Relaxed structures: Cu4In3GaO8

In Cu4In3GaO8, every Ga atom was replaced by Al or Sc. Each began in the structure of Cu4In3GaO8, and the atoms and the lattice relaxed within its symmetry.

Cu4In3ScO8 (P2/m), held on the lattice of Cu4In3GaO8, relaxed in PBEsol (VASP):
{"group": "P2/m", "cell": {"a": 5.594, "b": 3.222, "c": 11.523, "beta": 90.3}, "sites": [["Cu", "2m", 0.3414, 0, 0.247], ["Cu", "2n", 0.173, 0.5, 0.7517], ["In", "1a", 0, 0, 0], ["In", "1c", 0, 0, 0.5], ["In", "1h", 0.5, 0.5, 0.5], ["O", "2m", 0.3324, 0, 0.4049], ["O", "2m", 0.344, 0, 0.0899], ["O", "2n", 0.168, 0.5, 0.5941], ["O", "2n", 0.1724, 0.5, 0.9087], ["Sc", "1e", 0.5, 0.5, 0]]}
